Relaxed structures from a DFT study of interstitial N in In2O3 (Ia-3)

They can include metastable forms and reference structures, such as a clean host or a free molecule. Learned potentials proposed many of the starting structures, and made any amorphous part.

A periodic cell (In32NO48, charge -1), relaxed in r2SCAN:
81
Lattice="0 0 -10.1568 0 10.1568 0 10.1568 0 0" pbc="T T T"
In 5.103 0.001 -10.124
In 10.139 0.05 -10.138
In 7.618 2.274 -10.136
In 5.057 5.115 -10.139
In 7.614 7.271 -10.075
In 2.535 7.998 -10.148
O 3.678 1.339 -9.188
O 6.475 3.779 -9.16
O 1.44 6.442 -9.216
O 8.691 8.942 -9.198
O 1.143 3.531 -8.857
O 9.17 1.502 -8.813
O 5.896 6.546 -8.797
O 4.073 8.78 -8.792
O 6.412 1.018 -8.717
O 3.757 4.136 -8.728
O 1.324 9.222 -8.722
O 9.274 4.974 -8.607
N 8.655 6.278 -8.426
In 5.061 2.57 -7.956
In 10.149 7.687 -7.931
In 2.154 5.083 -7.652
In 2.846 0.054 -7.608
In 7.95 0.06 -7.606
In 7.16 5.116 -7.517
In 10.072 2.7 -7.317
In 5.016 7.649 -7.243
O 1.298 1.041 -6.525
O 3.682 6.054 -6.488
O 6.389 9.23 -6.498
O 4.082 1.454 -6.412
O 5.971 3.666 -6.374
O 0.969 6.542 -6.404
O 9.171 8.812 -6.387
O 8.697 4.134 -6.332
O 8.705 1.396 -6.048
O 1.37 3.794 -6.044
O 6.387 6.483 -5.95
O 3.611 8.856 -6.027
In 5.053 0.028 -5.069
In 10.133 0.062 -5.088
In 2.494 2.237 -5.099
In 5.023 5.099 -5.05
In 10.109 5.135 -5.074
In 2.5 7.296 -5.074
In 7.597 8.004 -5.084
In 7.587 2.9 -5.022
O 6.48 1.354 -4.083
O 3.619 3.749 -4.103
O 8.695 6.472 -4.082
O 1.393 8.847 -4.108
O 3.711 0.997 -3.656
O 0.96 1.441 -3.747
O 9.184 3.687 -3.71
O 4.078 6.545 -3.726
O 6.026 8.767 -3.718
O 6.38 4.131 -3.619
O 1.307 6.082 -3.629
O 8.793 9.235 -3.642
In 5.057 2.547 -2.869
In 10.124 7.662 -2.869
In 2.886 5.112 -2.556
In 2.187 0.006 -2.544
In 7.256 0.013 -2.505
In 7.946 5.101 -2.523
In 10.132 2.521 -2.217
In 5.079 7.634 -2.178
O 1.4 4.04 -1.517
O 8.797 0.987 -1.414
O 6.414 6.073 -1.407
O 3.742 9.215 -1.416
O 6.037 1.445 -1.317
O 4.13 3.688 -1.345
O 9.207 6.506 -1.321
O 0.959 8.757 -1.331
O 1.424 1.331 -0.986
O 8.738 3.732 -1.034
O 3.627 6.444 -0.981
O 6.502 8.811 -0.944
In 0.16 5.048 -0.163
In 2.602 2.845 -0.032

A periodic cell (In64NO96, charge +1, atomic moments summing to 1.6 μB), relaxed in r2SCAN:
161
Lattice="-10.1568 -10.1568 0 -10.1568 0 -10.1568 0 -10.1568 -10.1568" pbc="T T T"
O -11.516 -11.572 -19.326
O -14.276 -13.807 -18.977
O -16.578 -16.196 -18.892
In -13.09 -15.264 -17.763
In -12.361 -10.175 -17.774
In -15.246 -12.691 -17.434
In -10.133 -7.632 -17.447
O -16.574 -14.264 -16.653
O -13.912 -11.123 -16.661
O -8.727 -9.155 -16.659
O -14.261 -16.646 -16.565
O -16.088 -18.791 -16.493
O -11.197 -11.628 -16.549
O -18.883 -16.567 -16.207
O -13.813 -13.888 -16.209
O -11.543 -8.837 -16.229
In -10.134 -10.174 -15.26
In -12.692 -17.425 -15.232
In -15.231 -15.221 -15.225
In -17.776 -13.033 -15.232
In -12.728 -12.356 -15.196
In -5.032 -10.149 -15.177
In -7.617 -7.927 -15.198
O -16.646 -16.563 -14.255
O -11.586 -13.9 -14.254
O -8.728 -11.5 -14.283
O -13.801 -8.817 -14.277
O -13.79 -18.96 -14.241
O -11.134 -16.667 -13.882
O -16.203 -13.801 -13.889
O -14.275 -11.567 -13.883
O -9.188 -8.744 -13.903
O -11.12 -6.513 -13.911
O -13.892 -16.195 -13.805
O -18.971 -14.267 -13.811
O -8.811 -14.259 -13.796
O -11.49 -11.118 -13.811
O -6.412 -9.176 -13.793
In -15.225 -17.763 -13.025
In -10.161 -12.692 -13.037
In -17.427 -15.244 -12.709
In -12.354 -15.229 -12.684
In -13.032 -10.15 -12.697
In -7.957 -10.158 -12.697
In -2.899 -10.162 -12.7
In -12.355 -5.09 -12.714
In -10.14 -17.747 -12.357
In -15.217 -12.702 -12.357
In -5.086 -12.697 -12.353
In -10.16 -7.631 -12.366
O -11.539 -19.296 -11.637
O -8.812 -16.198 -11.576
O -13.893 -14.264 -11.568
O -16.581 -11.141 -11.578
O -6.413 -11.126 -11.584
O -11.496 -9.191 -11.579
O -8.807 -6.055 -11.6
O -11.126 -13.805 -11.49
O -19.35 -11.59 -11.469
O -9.183 -11.576 -11.504
O -14.268 -8.734 -11.501
O -4.117 -8.733 -11.485
O -6.043 -6.501 -11.489
O -11.127 -3.655 -11.511
O -11.579 -16.571 -11.116
O -16.651 -13.923 -11.134
O -6.507 -13.892 -11.131
O -13.815 -11.498 -11.121
O -3.643 -11.491 -11.113
O -8.731 -8.812 -11.13
O -11.579 -6.426 -11.149
In -0.143 -10.152 -10.296
In -7.626 -17.432 -10.154
In -10.157 -15.226 -10.15
In -5.091 -15.231 -10.168
In -17.745 -12.416 -10.22
In -7.62 -12.351 -10.158
In -15.229 -10.158 -10.165
In -10.152 -10.154 -10.157
In -5.086 -10.153 -10.151
In -12.69 -7.962 -10.165
In -2.559 -7.938 -10.153
In -7.615 -7.276 -10.157
In -10.139 -5.089 -10.207
In -12.718 -2.903 -10.19
In -12.691 -13.032 -10.148
In -5.067 -5.088 -10.149
O -8.731 -13.891 -9.184
O -11.579 -11.49 -9.183
O -16.619 -8.788 -9.173
O -6.503 -8.807 -9.181
O -13.815 -6.419 -9.209
O -3.657 -6.413 -9.174
O -8.807 -3.652 -9.166
O -9.187 -16.662 -8.818
O -14.277 -13.795 -8.813
O -16.271 -11.568 -8.794
O -6.053 -11.576 -8.817
O -0.973 -8.771 -8.84
O -11.122 -8.72 -8.818
O -9.187 -6.471 -8.824
O -11.584 -4.241 -8.81
N -8.722 -0.664 -8.837
O -11.5 -14.259 -8.724
O -8.816 -11.123 -8.735
O -13.895 -9.192 -8.732
O -3.732 -9.189 -8.729
O -6.424 -6.034 -8.729
In -10.155 -12.689 -7.958
In -15.199 -7.574 -7.976
In -5.083 -7.616 -7.951
In -10.428 -2.821 -7.828
O -8.898 -1.264 -7.744
In -7.958 -15.226 -7.615
In -7.282 -10.154 -7.616
In -12.345 -10.149 -7.615
In -7.964 -5.075 -7.616
In -2.878 -5.072 -7.61
In -17.176 -10.02 -7.487
In -10.158 -7.606 -7.277
In -5.069 -2.536 -7.263
O -13.89 -11.115 -6.501
O -8.823 -9.188 -6.502
O -1.334 -6.069 -6.521
O -11.498 -6.029 -6.5
O -6.435 -4.084 -6.505
O -9.188 -13.802 -6.416
O -11.122 -11.574 -6.413
O -6.051 -8.731 -6.418
O -4.109 -6.499 -6.42
O -9.217 -3.726 -6.383
O -6.513 -11.494 -6.045
O -11.583 -8.808 -6.044
O -8.727 -6.433 -6.049
O -3.655 -3.735 -6.044
O -6.441 -1.318 -5.995
In -10.157 -15.239 -5.091
In -12.682 -12.356 -5.082
In -5.084 -10.151 -5.082
In -10.158 -10.148 -5.071
In -7.614 -7.964 -5.08
In -2.529 -7.288 -5.095
In -5.08 -5.078 -5.079
In -7.617 -2.878 -5.08
In -10.146 -5.116 -5.031
O -8.731 -11.493 -4.086
O -6.502 -6.417 -4.113
O -1.422 -3.745 -4.119
O -9.184 -8.725 -3.731
O -3.733 -6.055 -3.667
O -6.046 -3.651 -3.744
O -4.088 -1.439 -3.724
O -11.491 -11.127 -3.639
O -6.415 -9.186 -3.646
In -10.157 -12.707 -2.895
In -5.071 -7.614 -2.888
In -7.956 -10.145 -2.538
In -7.269 -5.079 -2.541
O -3.745 -4.116 -1.442
O -6.054 -6.513 -1.341
O -8.756 -8.826 -0.964

A periodic cell (In64NO96, charge +3), relaxed in r2SCAN:
161
Lattice="-10.1568 -10.1568 0 -10.1568 0 -10.1568 0 -10.1568 -10.1568" pbc="T T T"
O -11.495 -11.528 -19.312
O -14.276 -13.815 -18.976
O -16.594 -16.224 -18.902
In -13.077 -15.264 -17.774
In -12.358 -10.156 -17.774
N -9.576 -10.159 -17.774
In -15.252 -12.697 -17.442
O -8.843 -9.452 -16.983
O -16.584 -14.283 -16.658
O -13.881 -11.132 -16.661
O -14.28 -16.668 -16.569
O -16.244 -18.808 -16.52
O -11.141 -11.599 -16.511
O -18.94 -16.729 -16.253
O -13.819 -13.898 -16.222
O -11.495 -8.786 -16.236
In -12.691 -17.431 -15.241
In -15.22 -15.213 -15.232
In -17.775 -13.036 -15.233
In -12.749 -12.389 -15.198
In -5.052 -10.153 -15.172
In -10.153 -5.084 -15.206
In -10.326 -10.153 -15.052
In -7.569 -7.868 -15.132
O -13.814 -18.961 -14.259
O -11.581 -13.904 -14.266
O -8.772 -11.463 -14.306
O -13.79 -8.825 -14.287
O -16.633 -16.528 -14.241
O -9.178 -8.724 -13.983
O -11.131 -16.664 -13.898
O -16.205 -13.802 -13.901
O -14.287 -11.569 -13.9
O -11.12 -6.522 -13.902
O -13.887 -16.199 -13.817
O -18.968 -14.274 -13.806
O -8.813 -14.26 -13.807
O -6.419 -9.161 -13.793
O -11.558 -11.184 -13.731
In -15.206 -17.749 -13.015
In -10.149 -12.726 -13.024
In -17.424 -15.236 -12.696
In -12.353 -15.236 -12.696
In -7.948 -10.17 -12.698
In -2.914 -10.168 -12.712
In -13.071 -10.144 -12.681
In -12.36 -5.079 -12.695
In -10.149 -17.743 -12.368
In -15.204 -12.722 -12.378
In -10.157 -7.609 -12.354
In -5.082 -12.702 -12.343
O -11.558 -19.285 -11.662
O -8.814 -16.209 -11.585
O -13.887 -14.272 -11.575
O -16.574 -11.152 -11.6
O -6.408 -11.13 -11.589
O -11.493 -9.182 -11.604
O -8.812 -6.037 -11.585
O -11.13 -13.807 -11.495
O -9.179 -11.577 -11.515
O -14.261 -8.716 -11.505
O -4.13 -8.743 -11.492
O -6.048 -6.513 -11.491
O -11.119 -3.635 -11.488
O -19.333 -11.587 -11.408
O -16.632 -13.943 -11.151
O -8.736 -8.807 -11.171
O -11.582 -16.566 -11.126
O -6.512 -13.898 -11.125
O -13.814 -11.509 -11.134
O -3.632 -11.487 -11.105
O -11.581 -6.411 -11.138
In -17.723 -12.444 -10.261
In -7.629 -17.437 -10.173
In -10.155 -15.208 -10.176
In -12.689 -13.039 -10.152
In -7.62 -12.353 -10.154
In -15.208 -10.16 -10.219
In -10.161 -10.159 -10.166
In -12.686 -7.954 -10.161
In -2.593 -7.923 -10.194
In -7.619 -7.277 -10.157
In -10.151 -5.071 -10.184
In -5.062 -5.101 -10.16
In -12.718 -2.895 -10.17
In -5.089 -10.157 -10.146
O -8.734 -13.891 -9.181
O -11.586 -11.496 -9.183
O -16.626 -8.826 -9.214
O -6.511 -8.809 -9.183
O -13.817 -6.42 -9.208
O -3.662 -6.415 -9.17
O -8.781 -3.584 -9.139
O -16.242 -11.662 -8.872
O -0.987 -8.714 -8.881
O -9.197 -16.641 -8.834
O -14.278 -13.801 -8.824
O -6.055 -11.577 -8.818
O -11.13 -8.723 -8.828
O -9.189 -6.447 -8.823
O -11.554 -4.178 -8.772
O -11.504 -14.278 -8.726
O -8.828 -11.127 -8.74
O -13.927 -9.202 -8.724
O -3.724 -9.182 -8.732
O -6.426 -6.03 -8.733
O -8.844 -0.716 -8.4
In -10.161 -12.704 -7.952
In -15.215 -7.571 -7.981
In -5.094 -7.617 -7.949
In -10.342 -2.732 -7.863
In -7.955 -15.237 -7.627
In -16.979 -10.159 -7.616
In -12.352 -10.156 -7.617
In -7.294 -10.156 -7.619
In -7.953 -5.075 -7.608
In -2.918 -5.049 -7.618
In -0.186 -7.426 -7.372
In -10.16 -7.61 -7.284
In -5.056 -2.586 -7.254
O -13.926 -11.11 -6.511
O -8.828 -9.187 -6.496
O -11.505 -6.037 -6.51
O -1.396 -5.978 -6.462
O -6.435 -4.089 -6.49
O -9.191 -13.865 -6.41
O -11.13 -11.591 -6.407
O -6.057 -8.737 -6.419
O -4.118 -6.497 -6.416
O -9.196 -3.672 -6.4
O -6.512 -11.504 -6.053
O -11.587 -8.818 -6.051
O -8.735 -6.422 -6.055
O -3.658 -3.736 -6.028
O -6.466 -1.333 -6.018
In -12.685 -12.359 -5.073
In -10.161 -10.154 -5.069
In -5.09 -10.156 -5.091
In -7.621 -7.96 -5.081
In -2.561 -7.261 -5.065
In -10.155 -5.106 -5.059
In -5.089 -5.078 -5.064
In -7.627 -2.877 -5.06
O -8.735 -11.505 -4.064
O -6.511 -6.415 -4.111
O -1.424 -3.746 -4.095
O -9.179 -8.735 -3.72
O -6.055 -3.64 -3.738
O -4.103 -1.439 -3.729
O -11.491 -11.13 -3.631
O -6.408 -9.183 -3.647
O -3.743 -6.047 -3.646
In -10.158 -12.703 -2.88
In -5.083 -7.611 -2.892
In -7.947 -10.142 -2.538
In -7.27 -5.079 -2.54
O -3.743 -4.108 -1.43
O -6.058 -6.518 -1.34
O -8.773 -8.85 -0.93
In -10.329 -10.16 -0.184
In -5.091 -5.078 -0.014

A periodic cell (In64NO96, atomic moments summing to 0.8 μB), relaxed in r2SCAN:
161
Lattice="-10.1568 -10.1568 0 -10.1568 0 -10.1568 0 -10.1568 -10.1568" pbc="T T T"
O -11.585 -11.564 -19.316
O -14.278 -13.809 -18.975
O -16.574 -16.178 -18.894
In -13.082 -15.262 -17.763
In -12.373 -10.182 -17.765
In -15.249 -12.696 -17.433
In -10.136 -7.643 -17.438
O -16.576 -14.267 -16.651
O -13.936 -11.126 -16.658
O -14.263 -16.654 -16.567
O -8.758 -9.138 -16.619
O -16.124 -18.819 -16.529
O -11.233 -11.634 -16.521
O -18.882 -16.558 -16.203
O -13.82 -13.896 -16.204
O -11.566 -8.843 -16.213
In -10.136 -10.188 -15.269
In -15.199 -20.307 -15.201
In -12.693 -17.434 -15.231
In -15.236 -15.23 -15.224
In -17.776 -13.04 -15.235
In -12.739 -12.363 -15.185
In -7.621 -7.937 -15.204
O -16.652 -16.567 -14.251
O -8.731 -11.507 -14.278
O -13.809 -8.819 -14.276
O -13.792 -18.968 -14.244
O -11.596 -13.913 -14.243
O -11.133 -16.682 -13.876
O -16.201 -13.802 -13.886
O -14.283 -11.569 -13.878
O -9.193 -8.751 -13.887
O -11.123 -6.514 -13.908
O -13.893 -16.204 -13.804
O -18.97 -14.274 -13.815
O -8.814 -14.258 -13.799
O -11.49 -11.127 -13.794
O -6.412 -9.179 -13.795
In -15.228 -17.77 -13.024
In -10.164 -12.702 -13.037
In -17.425 -15.233 -12.697
In -12.357 -15.243 -12.677
In -13.027 -10.151 -12.698
In -7.961 -10.16 -12.7
In -2.882 -10.165 -12.693
In -12.354 -5.089 -12.713
In -5.09 -12.696 -12.367
In -10.158 -7.633 -12.364
In -10.141 -17.776 -12.343
In -15.23 -12.696 -12.341
O -11.509 -19.343 -11.591
O -8.813 -16.198 -11.581
O -13.898 -14.268 -11.57
O -16.568 -11.127 -11.578
O -6.418 -11.126 -11.588
O -11.49 -9.193 -11.575
O -8.806 -6.059 -11.602
O -11.125 -13.818 -11.485
O -19.334 -11.609 -11.51
O -9.185 -11.584 -11.505
O -14.248 -8.727 -11.508
O -4.108 -8.734 -11.487
O -6.042 -6.5 -11.487
O -11.135 -3.657 -11.514
O -11.579 -16.586 -11.114
O -16.663 -13.903 -11.117
O -6.508 -13.888 -11.139
O -13.796 -11.501 -11.127
O -3.658 -11.497 -11.126
O -8.726 -8.817 -11.125
O -11.575 -6.425 -11.147
In -7.611 -17.438 -10.162
In -5.09 -15.228 -10.169
In -17.756 -12.364 -10.169
In -7.62 -12.355 -10.163
In -15.208 -10.156 -10.164
In -10.149 -10.16 -10.159
In -5.085 -10.157 -10.156
In -12.679 -7.96 -10.16
In -7.617 -7.277 -10.157
In -10.136 -5.082 -10.205
In -12.722 -2.9 -10.187
In -10.152 -15.242 -10.15
In -12.69 -13.042 -10.149
In -2.546 -7.962 -10.141
In -5.077 -5.08 -10.143
O -8.729 -13.896 -9.188
O -11.572 -11.5 -9.187
O -16.551 -8.751 -9.215
O -6.505 -8.814 -9.187
O -13.807 -6.413 -9.209
O -3.659 -6.423 -9.181
O -8.786 -3.691 -9.187
O -9.18 -16.672 -8.817
O -14.258 -13.815 -8.808
O -16.181 -11.587 -8.816
O -6.053 -11.583 -8.822
O -0.995 -8.759 -8.814
O -11.106 -8.729 -8.818
O -9.189 -6.485 -8.827
O -11.572 -4.231 -8.8
N -8.655 -0.583 -8.825
O -11.492 -14.271 -8.723
O -8.813 -11.129 -8.738
O -13.863 -9.188 -8.731
O -3.747 -9.198 -8.725
O -6.426 -6.043 -8.726
In -10.151 -12.697 -7.963
In -15.197 -7.583 -7.981
In -5.084 -7.62 -7.956
In -10.407 -2.776 -7.844
O -8.923 -1.326 -7.733
In -7.958 -15.233 -7.617
In -12.334 -10.155 -7.617
In -7.279 -10.158 -7.621
In -17.245 -10.04 -7.552
In -7.972 -5.073 -7.624
In -2.876 -5.085 -7.613
In -10.154 -7.611 -7.276
In -5.062 -2.533 -7.268
O -13.871 -11.118 -6.498
O -8.82 -9.195 -6.511
O -1.336 -6.072 -6.516
O -11.502 -6.041 -6.495
O -6.433 -4.091 -6.517
O -9.188 -13.806 -6.421
O -11.112 -11.583 -6.419
O -6.054 -8.733 -6.422
O -4.112 -6.504 -6.42
O -9.229 -3.749 -6.381
O -6.52 -11.498 -6.051
O -8.727 -6.443 -6.051
O -11.578 -8.814 -6.045
O -3.652 -3.74 -6.045
O -6.435 -1.317 -6.015
In -10.157 -15.242 -5.091
In -12.683 -12.355 -5.084
In -10.152 -10.155 -5.079
In -5.092 -10.155 -5.08
In -7.617 -7.969 -5.08
In -2.533 -7.29 -5.093
In -5.085 -5.077 -5.085
In -7.629 -2.867 -5.114
In -10.149 -5.123 -5.029
O -8.727 -11.495 -4.113
O -6.503 -6.419 -4.117
O -1.419 -3.744 -4.121
O -6.053 -3.648 -3.756
O -11.49 -11.129 -3.65
O -9.188 -8.733 -3.741
O -3.734 -6.052 -3.669
O -4.087 -1.433 -3.729
O -6.418 -9.185 -3.65
In -10.151 -12.706 -2.897
In -5.072 -7.614 -2.888
In -7.958 -10.159 -2.539
In -7.274 -5.074 -2.549
O -6.046 -6.497 -1.353
O -3.748 -4.116 -1.446
O -8.733 -8.817 -0.984
In -0.072 -0.028 -0.057

A periodic cell (In64NO96, charge +2, atomic moments summing to 0.8 μB), relaxed in r2SCAN:
161
Lattice="-10.1568 -10.1568 0 -10.1568 0 -10.1568 0 -10.1568 -10.1568" pbc="T T T"
In -15.229 -15.204 -20.284
In -10.181 -10.149 -20.256
O -11.573 -11.5 -19.336
O -14.25 -13.796 -18.972
O -16.577 -16.2 -18.883
In -13.027 -15.22 -17.76
In -12.332 -10.14 -17.786
In -15.248 -12.716 -17.453
In -10.153 -7.607 -17.425
O -16.579 -14.27 -16.664
O -13.848 -11.167 -16.727
O -8.815 -9.175 -16.668
O -16.203 -18.877 -16.586
O -14.253 -16.644 -16.563
O -11.108 -11.563 -16.57
O -18.884 -16.57 -16.211
O -13.809 -13.884 -16.198
O -11.591 -8.818 -16.191
In -17.775 -13.027 -15.267
In -12.657 -12.361 -15.251
In -12.696 -17.423 -15.229
In -15.232 -15.235 -15.245
In -10.154 -15.222 -15.225
In -10.138 -10.147 -15.23
In -7.609 -7.947 -15.237
O -13.805 -18.966 -14.265
O -16.654 -16.562 -14.264
O -11.565 -13.883 -14.258
O -8.712 -11.497 -14.272
O -13.881 -8.773 -14.252
O -11.121 -16.653 -13.894
O -16.197 -13.79 -13.914
O -14.23 -11.536 -13.934
O -9.167 -8.726 -13.902
O -11.114 -6.501 -13.899
O -13.888 -16.185 -13.805
O -18.962 -14.261 -13.834
O -8.797 -14.277 -13.803
O -11.487 -11.115 -13.81
O -6.402 -9.173 -13.819
In -15.229 -17.753 -13.038
In -10.134 -12.688 -13.035
N -16.14 -9.492 -12.772
In -17.426 -15.202 -12.715
In -12.335 -15.232 -12.701
In -2.89 -10.151 -12.699
In -12.993 -10.111 -12.697
In -7.936 -10.148 -12.703
In -12.318 -5.061 -12.688
In -15.115 -12.737 -12.448
In -5.072 -12.702 -12.362
In -10.119 -7.604 -12.364
In -10.185 -17.737 -12.336
O -16.423 -10.534 -11.933
O -11.475 -19.359 -11.583
O -8.804 -16.226 -11.577
O -13.87 -14.258 -11.586
O -6.399 -11.12 -11.593
O -11.442 -9.175 -11.583
O -8.791 -6.008 -11.578
O -11.118 -13.804 -11.5
O -9.165 -11.572 -11.506
O -4.104 -8.712 -11.495
O -6.033 -6.42 -11.503
O -11.111 -3.642 -11.489
O -19.3 -11.677 -11.439
O -14.108 -8.66 -11.408
O -16.619 -13.693 -11.186
O -13.872 -11.48 -11.155
O -11.588 -16.566 -11.117
O -6.495 -13.886 -11.133
O -3.645 -11.49 -11.133
O -8.693 -8.795 -11.135
O -11.545 -6.404 -11.133
In -15.227 -15.19 -10.158
In -10.15 -15.229 -10.155
In -12.682 -13.021 -10.165
In -7.607 -12.349 -10.169
In -5.071 -10.151 -10.159
In -10.122 -10.149 -10.172
In -2.55 -7.944 -10.153
In -7.601 -7.25 -10.163
In -12.696 -2.873 -10.161
In -7.613 -17.434 -10.149
In -15.107 -10.084 -10.068
In -12.6 -7.914 -10.092
In -10.155 -5.085 -10.145
In -17.82 -12.415 -10.042
O -8.727 -13.892 -9.199
O -11.586 -11.479 -9.216
O -16.627 -8.807 -9.202
O -6.492 -8.793 -9.174
O -13.789 -6.392 -9.172
O -3.657 -6.391 -9.192
O -8.742 -3.771 -9.15
O -16.203 -11.551 -8.924
O -9.184 -16.667 -8.825
O -14.268 -13.775 -8.832
O -6.041 -11.574 -8.831
O -11.079 -8.748 -8.801
O -0.977 -8.71 -8.81
O -9.177 -6.507 -8.809
O -11.5 -14.256 -8.742
O -8.813 -11.126 -8.735
O -3.738 -9.17 -8.721
O -13.849 -9.13 -8.662
O -6.411 -6.007 -8.749
O -11.494 -4.104 -8.733
O -8.82 -0.975 -8.706
In -10.156 -12.696 -7.981
In -5.077 -7.592 -7.973
In -15.227 -7.575 -7.941
In -10.178 -2.555 -7.928
In -7.966 -15.232 -7.625
In -12.338 -10.166 -7.615
In -7.274 -10.159 -7.635
In -17.43 -10.124 -7.625
In -7.957 -5.089 -7.602
In -2.878 -5.065 -7.623
In -10.156 -7.604 -7.271
In -5.082 -2.535 -7.29
O -13.906 -11.13 -6.524
O -8.809 -9.186 -6.501
O -11.485 -6.039 -6.494
O -1.34 -6.043 -6.514
O -6.416 -4.117 -6.504
O -9.189 -13.801 -6.432
O -11.148 -11.601 -6.436
O -6.045 -8.719 -6.389
O -4.109 -6.505 -6.423
O -9.182 -3.653 -6.407
O -6.484 -11.495 -6.076
O -11.588 -8.806 -6.057
O -3.667 -3.742 -6.063
O -6.502 -1.344 -6.101
O -8.726 -6.401 -6.039
In -4.954 -10.162 -5.234
In -10.151 -15.237 -5.098
In -12.718 -12.361 -5.086
In -10.207 -10.162 -5.138
In -15.232 -10.145 -5.093
In -7.635 -7.936 -5.127
In -2.526 -7.262 -5.092
In -5.085 -5.101 -5.096
In -7.606 -2.882 -5.079
O -8.841 -11.54 -4.156
O -1.435 -3.747 -4.131
O -6.441 -6.581 -4.039
O -6.61 -9.721 -3.796
O -9.205 -8.683 -3.775
O -4.119 -1.426 -3.752
O -3.687 -5.987 -3.68
O -6.041 -3.707 -3.746
O -11.495 -11.121 -3.645
In -10.193 -12.757 -2.912
In -4.881 -7.461 -2.737
In -8.399 -10.209 -2.558
In -7.268 -5.092 -2.529
O -3.725 -4.112 -1.425
O -6.028 -6.465 -1.3
O -8.766 -8.835 -0.958

A periodic cell (In32NO48, charge +1, atomic moments summing to 1.6 μB), relaxed in r2SCAN:
81
Lattice="0 0 -10.1568 0 10.1568 0 10.1568 0 0" pbc="T T T"
In 5.108 5.022 -10.138
O 3.703 1.335 -9.258
O 6.559 3.724 -9.202
O 1.446 6.41 -9.207
O 8.756 8.814 -9.237
O 9.232 1.426 -8.854
O 4.152 8.73 -8.87
O 6.45 0.952 -8.759
O 1.006 3.657 -8.84
O 8.848 6.041 -8.752
O 6.077 6.502 -8.836
O 1.359 9.187 -8.779
O 3.762 4.102 -8.738
In 5.121 2.561 -8.031
In 0.054 7.598 -8.014
In 2.873 0.026 -7.705
In 8.018 0.015 -7.667
In 2.236 5.092 -7.632
In 7.314 5.065 -7.637
In 0.028 2.554 -7.309
In 5.104 7.63 -7.305
O 1.359 0.986 -6.545
O 4.042 1.549 -6.542
O 8.854 4.115 -6.519
O 3.788 6.062 -6.494
O 9.291 8.767 -6.507
O 6.49 9.197 -6.477
O 6.09 3.627 -6.434
O 1.019 6.523 -6.436
O 3.673 8.878 -6.156
O 8.763 1.339 -6.079
O 1.456 3.753 -6.083
O 6.544 6.416 -6.084
In 5.085 0.237 -5.349
In 7.839 7.876 -5.269
In 0.06 0.016 -5.116
In 2.527 2.227 -5.1
In 7.674 2.873 -5.097
In 0.067 5.071 -5.103
In 5.123 5.058 -5.089
In 2.616 7.297 -5.09
O 6.544 1.255 -4.145
O 3.695 3.719 -4.137
O 8.804 6.393 -4.14
O 1.467 8.814 -4.142
O 5.096 8.713 -3.965
O 1.002 1.416 -3.76
O 9.24 3.643 -3.762
O 3.773 0.989 -3.742
O 6.468 4.063 -3.673
O 1.402 6.048 -3.682
O 4.165 6.429 -3.675
N 6.293 8.391 -3.708
O 8.84 9.169 -3.729
In 5.106 2.515 -2.903
In 0.058 7.6 -2.909
In 2.901 5.025 -2.564
In 8.006 5.056 -2.566
In 2.262 10.147 -2.585
In 7.399 0.031 -2.537
In 0.057 2.541 -2.22
In 5.021 7.449 -1.987
O 8.887 0.976 -1.445
O 6.115 1.4 -1.381
O 4.15 3.619 -1.356
O 1.37 4.097 -1.443
O 6.459 5.972 -1.392
O 9.217 6.492 -1.376
O 1.006 8.729 -1.382
O 3.768 9.141 -1.441
O 6.529 8.784 -1.063
O 1.482 1.324 -1.009
O 8.773 3.726 -0.996
O 3.61 6.325 -0.892
In 7.668 2.196 -0.023
In 2.562 2.876 -0.021
In 0.032 5.067 -0.023
In 7.663 7.254 -0.019
In 2.541 7.956 -0.01
In 0.049 10.154 -0.037
In 5.115 10.15 -0.045

A periodic cell (In32NO48, charge +3), relaxed in r2SCAN:
81
Lattice="0 0 -10.1568 0 10.1568 0 10.1568 0 0" pbc="T T T"
In 2.522 7.988 -10.151
In 7.888 2.177 -10.094
O 6.245 3.618 -10.109
In 4.961 5.381 -10.064
In 2.455 2.791 -10.036
In 5.077 10.097 -10.035
O 1.473 6.417 -9.182
O 8.729 8.825 -9.185
O 3.579 1.241 -9.084
O 6.489 1.109 -8.754
O 9.301 1.384 -8.77
O 0.969 3.673 -8.778
O 3.774 4.117 -8.766
O 8.843 6.042 -8.752
O 4.126 8.649 -8.791
O 6.137 6.48 -8.748
O 1.347 9.166 -8.716
In 0.02 7.617 -7.953
In 4.99 2.49 -7.922
In 7.996 0.009 -7.596
In 2.197 5.085 -7.592
In 7.404 5.247 -7.462
In 2.852 10.092 -7.545
In 0.052 2.539 -7.221
In 5.102 7.635 -7.218
O 6.115 3.708 -6.603
O 1.367 0.973 -6.474
O 8.858 4.111 -6.485
O 3.754 6.047 -6.519
O 6.44 9.221 -6.513
O 0.97 6.498 -6.419
O 9.211 8.737 -6.424
O 4.133 1.438 -6.341
O 8.756 1.346 -6.033
O 1.459 3.748 -6.009
O 6.506 6.467 -5.989
O 3.684 8.818 -6.021
In 7.673 2.885 -5.089
In 0.005 5.089 -5.056
In 5.076 5.113 -5.109
In 2.526 7.297 -5.105
In 7.67 7.98 -5.08
In 0.043 10.15 -5.082
In 5.107 10.143 -5.064
In 2.531 2.194 -5.046
O 8.723 6.417 -4.098
O 1.46 8.826 -4.101
O 6.578 1.324 -4.033
O 3.646 3.783 -4.049
O 4.108 6.535 -3.762
O 0.995 1.42 -3.721
O 9.191 3.669 -3.703
O 6.434 4.13 -3.739
O 1.314 6.08 -3.678
O 6.096 8.746 -3.743
O 8.886 9.173 -3.675
O 3.774 0.973 -3.639
In 5.108 2.554 -3.102
In 0.016 7.618 -2.888
In 2.824 5.178 -2.619
In 7.387 10.08 -2.589
In 7.948 5.093 -2.518
In 2.218 10.152 -2.533
In 0.058 2.558 -2.216
In 5.074 7.682 -2.241
O 8.786 0.97 -1.43
O 1.516 4.08 -1.398
O 6.391 6.145 -1.414
O 3.769 9.217 -1.381
O 9.206 6.5 -1.344
O 0.986 8.725 -1.346
O 5.882 1.746 -1.181
O 4.344 3.385 -1.176
O 1.403 1.326 -0.961
O 3.595 6.43 -1.046
O 6.523 8.944 -0.966
O 8.85 3.75 -0.936
N 5.245 2.696 -0.329
In 0.085 5.117 -0.018
In 7.66 7.308 -0.028
In 0.03 10.108 -0.002
